Relaxed structures: Y2IrIn

In Y2IrIn, one In atom in 8 was replaced by Zn, Cd or Hg. All runs used one cell of 32 atoms, in which the atoms and the lattice relaxed.

Y2IrIn (P4/mmm), relaxed in r2SCAN:
{"group": "P4/mmm", "cell": {"a": 3.437, "c": 7.914}, "sites": [["In", "1d", 0.5, 0.5, 0.5], ["Ir", "1c", 0.5, 0.5, 0], ["Y", "2g", 0, 0, 0.213]]}

Y2IrIn (P4/mmm), relaxed in PBEsol:
{"group": "P4/mmm", "cell": {"a": 3.407, "c": 7.802}, "sites": [["In", "1d", 0.5, 0.5, 0.5], ["Ir", "1c", 0.5, 0.5, 0], ["Y", "2g", 0, 0, 0.2138]]}

Zn substituting for In in Y2IrIn (P4/mmm), 1 in 8, relaxed in r2SCAN:
{"group": "I4/mmm", "cell": {"a": 9.75, "c": 15.574}, "sites": [["In", "2b", 0, 0, 0.5], ["In", "4c", 0, 0.5, 0], ["In", "8h", 0.2493, 0.2493, 0], ["Ir", "4d", 0, 0.5, 0.25], ["Ir", "4e", 0, 0, 0.249], ["Ir", "8f", 0.25, 0.25, 0.25], ["Y", "16n", 0, 0.2479, 0.1409], ["Y", "16n", 0, 0.2507, 0.3566], ["Zn", "2a", 0, 0, 0]]}

Zn substituting for In in Y2IrIn (P4/mmm), 1 in 8, relaxed in PBEsol:
{"group": "I4/mmm", "cell": {"a": 9.695, "c": 15.255}, "sites": [["In", "2b", 0, 0, 0.5], ["In", "4c", 0, 0.5, 0], ["In", "8h", 0.2495, 0.2495, 0], ["Ir", "4d", 0, 0.5, 0.25], ["Ir", "4e", 0, 0, 0.2492], ["Ir", "8f", 0.25, 0.25, 0.25], ["Y", "16n", 0, 0.2476, 0.1404], ["Y", "16n", 0, 0.2507, 0.3572], ["Zn", "2a", 0, 0, 0]]}

Cd substituting for In in Y2IrIn (P4/mmm), 1 in 8, relaxed in r2SCAN:
{"group": "I4/mmm", "cell": {"a": 9.737, "c": 15.737}, "sites": [["Cd", "2a", 0, 0, 0], ["In", "2b", 0, 0, 0.5], ["In", "4c", 0, 0.5, 0], ["In", "8h", 0.2484, 0.2484, 0], ["Ir", "4d", 0, 0.5, 0.25], ["Ir", "4e", 0, 0, 0.2496], ["Ir", "8f", 0.25, 0.25, 0.25], ["Y", "16n", 0, 0.2499, 0.1432], ["Y", "16n", 0, 0.2501, 0.357]]}

Cd substituting for In in Y2IrIn (P4/mmm), 1 in 8, relaxed in PBEsol:
{"group": "I4/mmm", "cell": {"a": 9.652, "c": 15.506}, "sites": [["Cd", "2a", 0, 0, 0], ["In", "2b", 0, 0, 0.5], ["In", "4c", 0, 0.5, 0], ["In", "8h", 0.2485, 0.2485, 0], ["Ir", "4d", 0, 0.5, 0.25], ["Ir", "4e", 0, 0, 0.2498], ["Ir", "8f", 0.25, 0.25, 0.25], ["Y", "16n", 0, 0.2498, 0.1428], ["Y", "16n", 0, 0.2502, 0.3575]]}

Hg substituting for In in Y2IrIn (P4/mmm), 1 in 8, relaxed in r2SCAN:
{"group": "I4/mmm", "cell": {"a": 9.742, "c": 15.693}, "sites": [["Hg", "2a", 0, 0, 0], ["In", "2b", 0, 0, 0.5], ["In", "4c", 0, 0.5, 0], ["In", "8h", 0.2484, 0.2484, 0.5], ["Ir", "4d", 0, 0.5, 0.25], ["Ir", "4e", 0, 0, 0.2494], ["Ir", "8f", 0.25, 0.25, 0.25], ["Y", "16n", 0, 0.249, 0.1419], ["Y", "16n", 0, 0.2504, 0.3564]]}

Hg substituting for In in Y2IrIn (P4/mmm), 1 in 8, relaxed in PBEsol:
{"group": "I4/mmm", "cell": {"a": 9.661, "c": 15.457}, "sites": [["Hg", "2a", 0, 0, 0], ["In", "2b", 0, 0, 0.5], ["In", "4c", 0, 0.5, 0], ["In", "8h", 0.2487, 0.2487, 0.5], ["Ir", "4d", 0, 0.5, 0.25], ["Ir", "4e", 0, 0, 0.2499], ["Ir", "8f", 0.25, 0.25, 0.25], ["Y", "16n", 0, 0.249, 0.1418], ["Y", "16n", 0, 0.2505, 0.357]]}
